Relaxed structures: InAlPAs

A uniaxial stress strained InAlPAs along [1-100]. Positive strain is tensile. Indices refer to the conventional cell of the ordered crystal (P3m1). The atoms and the rest of the lattice relaxed, so that the only stress is the imposed one.

InAlPAs (P3m1), relaxed in N12 (VASP):
{"group": "P3m1", "cell": {"a": 4.048, "c": 6.647}, "sites": [["Al", "1a", 0, 0, 0.507], ["As", "1c", "2/3", "1/3", 0.3895], ["In", "1c", "2/3", "1/3", 0.9945], ["P", "1a", 0, 0, 0.859]]}

InAlPAs (P3m1), -1.5% uniaxial strain along [1-100], relaxed in r2SCAN (VASP):
{"group": "Cm", "cell": {"a": 6.969, "b": 4.107, "c": 6.727, "beta": 90.02}, "sites": [["Al", "2a", 0.4994, 0.5, 0.5067], ["As", "2a", 0.1638, 0.5, 0.3887], ["In", "2a", 0.167, 0.5, 0.9963], ["P", "2a", 0.0031, 0, 0.8583]]}

InAlPAs (P3m1), -1.5% uniaxial strain along [1-100], relaxed in PBEsol (Quantum ESPRESSO):
{"group": "Cm", "cell": {"a": 6.954, "b": 4.1, "c": 6.706, "beta": 90.02}, "sites": [["Al", "2a", 0.4992, 0.5, 0.5066], ["As", "2a", 0.1635, 0.5, 0.3881], ["In", "2a", 0.1672, 0.5, 0.996], ["P", "2a", 0.0034, 0, 0.8593]]}

InAlPAs (P3m1), -1.5% uniaxial strain along [1-100], relaxed in N12 (VASP):
{"group": "Cm", "cell": {"a": 6.907, "b": 4.071, "c": 6.662, "beta": 90.03}, "sites": [["Al", "2a", 0.4994, 0.5, 0.5074], ["As", "2a", 0.1638, 0.5, 0.389], ["In", "2a", 0.167, 0.5, 0.9953], ["P", "2a", 0.0031, 0, 0.8584]]}

InAlPAs (P3m1), -3% uniaxial strain along [1-100], relaxed in r2SCAN (VASP):
{"group": "Cm", "cell": {"a": 6.863, "b": 4.132, "c": 6.74, "beta": 90.04}, "sites": [["Al", "2a", 0.4988, 0.5, 0.5071], ["As", "2a", 0.1607, 0.5, 0.3883], ["In", "2a", 0.1673, 0.5, 0.997], ["P", "2a", 0.0066, 0, 0.8577]]}

InAlPAs (P3m1), -3% uniaxial strain along [1-100], relaxed in PBEsol (Quantum ESPRESSO):
{"group": "Cm", "cell": {"a": 6.848, "b": 4.125, "c": 6.72, "beta": 90.03}, "sites": [["Al", "2a", 0.4984, 0.5, 0.5071], ["As", "2a", 0.1599, 0.5, 0.3876], ["In", "2a", 0.1678, 0.5, 0.9967], ["P", "2a", 0.0072, 0, 0.8587]]}

InAlPAs (P3m1), -3% uniaxial strain along [1-100], relaxed in N12 (VASP):
{"group": "Cm", "cell": {"a": 6.802, "b": 4.095, "c": 6.676, "beta": 90.05}, "sites": [["Al", "2a", 0.4988, 0.5, 0.5078], ["As", "2a", 0.1606, 0.5, 0.3885], ["In", "2a", 0.1673, 0.5, 0.996], ["P", "2a", 0.0066, 0, 0.8577]]}

InAlPAs (P3m1), -4.5% uniaxial strain along [1-100], relaxed in r2SCAN (VASP):
{"group": "Cm", "cell": {"a": 6.757, "b": 4.159, "c": 6.751, "beta": 90.04}, "sites": [["Al", "2a", 0.4981, 0.5, 0.5075], ["As", "2a", 0.1571, 0.5, 0.3878], ["In", "2a", 0.1677, 0.5, 0.9976], ["P", "2a", 0.0105, 0, 0.8571]]}

InAlPAs (P3m1), -4.5% uniaxial strain along [1-100], relaxed in PBEsol (Quantum ESPRESSO):
{"group": "Cm", "cell": {"a": 6.742, "b": 4.154, "c": 6.73, "beta": 90.03}, "sites": [["Al", "2a", 0.4973, 0.5, 0.5075], ["As", "2a", 0.1558, 0.5, 0.3871], ["In", "2a", 0.1686, 0.5, 0.9973], ["P", "2a", 0.0116, 0, 0.8581]]}

InAlPAs (P3m1), -4.5% uniaxial strain along [1-100], relaxed in N12 (VASP):
{"group": "Cm", "cell": {"a": 6.697, "b": 4.122, "c": 6.688, "beta": 90.07}, "sites": [["Al", "2a", 0.4982, 0.5, 0.5082], ["As", "2a", 0.157, 0.5, 0.388], ["In", "2a", 0.1678, 0.5, 0.9967], ["P", "2a", 0.0104, 0, 0.8571]]}

InAlPAs (P3m1), -4.5% uniaxial strain along [1-100], other dimensions held, relaxed in r2SCAN (VASP):
{"group": "Cm", "cell": {"a": 6.757, "b": 4.085, "c": 6.713, "beta": 90.0}, "sites": [["Al", "2a", 0.4983, 0.5, 0.5074], ["As", "2a", 0.1593, 0.5, 0.3875], ["In", "2a", 0.1677, 0.5, 0.9984], ["P", "2a", 0.008, 0, 0.8566]]}

InAlPAs (P3m1), -4.5% uniaxial strain along [1-100], other dimensions held, relaxed in PBEsol (Quantum ESPRESSO):
{"group": "Cm", "cell": {"a": 6.742, "b": 4.076, "c": 6.69, "beta": 90.0}, "sites": [["Al", "2a", 0.4977, 0.5, 0.5074], ["As", "2a", 0.1584, 0.5, 0.3868], ["In", "2a", 0.1685, 0.5, 0.9982], ["P", "2a", 0.0088, 0, 0.8576]]}

InAlPAs (P3m1), -4.5% uniaxial strain along [1-100], other dimensions held, relaxed in N12 (VASP):
{"group": "Cm", "cell": {"a": 6.697, "b": 4.048, "c": 6.647, "beta": 90.0}, "sites": [["Al", "2a", 0.4984, 0.5, 0.508], ["As", "2a", 0.1593, 0.5, 0.3878], ["In", "2a", 0.1676, 0.5, 0.9976], ["P", "2a", 0.0079, 0, 0.8566]]}
